Magnetic moments of NaBa2Ni3O6 (Fmmm)

The starting structure is Materials Project mp-19397.

Method
VASP relaxed the atoms and the lattice in PBE+U, with PBE PAW potentials (O, Na_pv, Ni_pv, Ba_sv_GW), a 520 eV cutoff, Gaussian smearing of 0.05 eV, U = 6.2 eV on Ni d and 4×4×4 k-points along the computed cell's own vectors. r2SCAN was run once at that geometry, with no U, from the same starting spins. The spins are collinear and spin–orbit coupling is left out, so no moment has an orbital part. An atom's moment is the part within a sphere round it, so the atoms' moments needn't add up to the cell's. In a test, such moments on V to Ni lay typically 0.2 to 0.4 μB from measured ordered moments. In a test, a search of spin orders like the one below ended with antiparallel spins for three in four known antiferromagnets, and with parallel ones for seven in eight ferromagnets.

Computing times, on virtual CPUs of a shared Intel Xeon server
Method | k-points | Work | Runs | Total CPU time
PBE+U (VASP) | 4×4×4 | 1 cell of 24 atoms, relaxed | 14 | 40 h
r2SCAN (VASP) | 4×4×4 | 1 cell of 24 atoms, fixed geometry | 1 | 2.1 h
A total includes any relaxation, mostly from another method's geometry, and further runs for band edges, spin states, other properties or references, whose cells and meshes can differ.

The PBE+U formation energy is against the pure elements, each relaxed by the same method but with no U on Ni. It includes the fitted corrections of Wang et al. (2021) that the Materials Project uses: −0.687 eV for each O and −2.541 eV for each Ni. In a test on known compounds, such values lay typically 0.05 eV per atom from measured enthalpies, and over 0.18 in one case of ten. It doesn't show whether the crystal is stable against other compounds.

Structure
The crystal is orthorhombic (Fmmm). Its 24-atom cell in extended XYZ format, in Å:
24
Lattice="0 5.6459 7.2685 4.169 0 7.2685 4.169 5.6459 0" pbc="T T T"
O 2.463 4.394 8.628
O 2.463 6.898 5.909
O 5.875 4.394 5.909
O 5.875 6.898 8.628
O 5.875 6.898 5.909
O 5.875 4.394 8.628
O 4.169 6.933 2.681
O 2.463 4.394 5.909
O 4.169 4.359 2.681
O 4.169 6.933 11.856
O 4.169 4.359 11.856
O 2.463 6.898 8.628
Na 4.169 5.646 4.736
Na 4.169 5.646 9.801
Ni 7.078 5.646 9.377
Ni 7.078 5.646 5.16
Ni 1.26 5.646 9.377
Ni 1.26 5.646 5.16
Ni 2.561 5.646 7.269
Ni 5.777 5.646 7.269
Ba 2.085 2.823 3.634
Ba 6.254 8.469 10.903
Ba 4.169 8.713 7.269
Ba 4.169 2.579 7.269

Spin moments in μB, in the same order of atoms:
PBE+U: 0.00 0.00 0.00 0.00 0.00 0.00 0.00 0.00 0.00 0.00 0.00 0.00 0.00 0.00 0.00 0.00 0.00 0.00 1.03 −1.03 0.00 0.00 0.00 0.00
r2SCAN: −0.03 −0.03 0.03 0.03 0.03 0.03 0.00 −0.03 0.00 0.00 0.00 −0.03 0.00 0.00 0.11 0.11 −0.10 −0.10 −0.52 0.52 0.00 0.00 0.00 0.00

Results
Property | Method and value
Net spin moment of the 24-atom cell | PBE+U gives 0.00 μB, r2SCAN gives 0.01 μB
Formation energy | PBE+U gives −1.764 eV/atom
Volume | PBE+U gives 14.26 Å³ per atom

In PBE+U the state given has antiparallel spins that cancel, and a gap at the computed k-points. Its spins started with sizes of 1 μB on some of the Ni. The crystal was first relaxed from a start with parallel spins, and one other pattern of signs was then tried at that geometry. That lay 76 meV per atom of Ni below the first state, so it was relaxed in its turn and is the one given. The first had parallel spins, with a net moment of 2.00 μB for this cell. An order that wasn't tried may lie lower. The same was done from high starting moments on Ni, which ended 31 meV per atom higher, with up to 0.5 μB on Ni. The relaxation kept the symmetry of the atoms and their starting spins. Any distortions of under 0.02 Å were then averaged out. r2SCAN reached another spin state than PBE+U did.

Experiment
The measured lattice constant a is 8.31 Å (Crystallography Open Database entry 2002617, 1993), while PBE+U gives 8.338 Å. The measured lattice constant b is 11.22 Å (Crystallography Open Database entry 2002617, 1993), while PBE+U gives 11.292 Å. The measured lattice constant c is 14.397 Å (Crystallography Open Database entry 2002617, 1993), while PBE+U gives 14.537 Å.